Relaxed structures: Ga2SbAs

In Ga2SbAs, one Ga atom in 16 was replaced by In or Pb. All runs used one cell of 32 atoms, in which the atoms and the lattice relaxed.

In substituting for Ga in Ga2SbAs (P-4m2), 1 in 16, relaxed in PBE (VASP):
{"group": "Fmm2", "cell": {"a": 16.984, "b": 17.016, "c": 12.043}, "sites": [["As", "8c", 0, 0.1239, 0.375], ["As", "8c", 0, 0.1317, 0.869], ["As", "16e", 0.2495, 0.1254, 0.8761], ["Ga", "4a", 0, 0, 0.4915], ["Ga", "8b", 0.25, 0.25, 0.4915], ["Ga", "8c", 0, 0.2478, 0.491], ["Ga", "8d", 0.2483, 0, 0.4919], ["Ga", "16e", 0.1258, 0.1264, 0.7564], ["Ga", "16e", 0.1259, 0.1258, 0.2602], ["In", "4a", 0, 0, 0.9908], ["Sb", "8d", 0.124, 0, 0.6257], ["Sb", "8d", 0.1307, 0, 0.1314], ["Sb", "16e", 0.1253, 0.2491, 0.124]]}

Pb substituting for Ga in Ga2SbAs (P-4m2), 1 in 16, relaxed in PBE (VASP):
{"group": "Fmm2", "cell": {"a": 17.004, "b": 17.179, "c": 12.078}, "sites": [["As", "8c", 0, 0.1228, 0.3757], ["As", "8c", 0, 0.1376, 0.8648], ["As", "16e", 0.2496, 0.1258, 0.8767], ["Ga", "4a", 0, 0, 0.4916], ["Ga", "8b", 0.25, 0.25, 0.491], ["Ga", "8c", 0, 0.2455, 0.4913], ["Ga", "8d", 0.2473, 0, 0.4902], ["Ga", "16e", 0.1256, 0.1269, 0.2613], ["Ga", "16e", 0.1271, 0.127, 0.755], ["Pb", "4a", 0, 0, 0.9897], ["Sb", "8d", 0.1238, 0, 0.6265], ["Sb", "8d", 0.1353, 0, 0.1367], ["Sb", "16e", 0.1256, 0.2488, 0.1237]]}
